Crystal record: BeGeCTe (R3m)

This crystal was built from BeSnCTe (R3m; itself made from GaAs by substitution) by replacing Sn by Ge.

We optimised the atoms and lattice with plane-wave rev-vdW-DF2 in Quantum ESPRESSO, keeping the symmetry.

Computing times, on virtual CPUs of a shared server
Method | k-points | One run
rev-vdW-DF2 (Quantum ESPRESSO) | 13×13×13 | 98 s on 8 CPUs
One run is the wall time to compute the 4-atom cell from scratch, at fixed geometry with those k-points, plus any analysis of its bands, orbitals and charges, which differs between methods.

A machine-learned potential finds that this structure, once disturbed, distorts and gains at least 216 meV per atom. The density of states is a broadened average over interpolated bands, and can be 20% or more from the value at the Fermi level itself. The formation energy's elemental references include diamond-cubic C. The Fermi velocity is from interpolated bands, which at times puts it 10 to 20% too low.

{"space_group": "R3m (No. 160, hexagonal axes)", "abc_angstrom": [3.148, 3.148, 23.404], "angles": [90, 90, 120], "sites": [["Be", "3a", 0, 0, 0.9767], ["C", "3a", 0, 0, 0.6347], ["Ge", "3a", 0, 0, 0.5529], ["Te", "3a", 0, 0, 0.0857]]}

Property | rev-vdW-DF2
Formation energy (eV/atom) | 0.640
Volume per atom (Å³) | 16.74
Density of states at E_F (states/eV per atom) | 0.53
Mean Fermi velocity (10⁵ m/s) | 7.2

It has no band gap in rev-vdW-DF2, and the states at the Fermi level are mainly C p, Te p and Ge p.

In rev-vdW-DF2 it is unstable against its elements.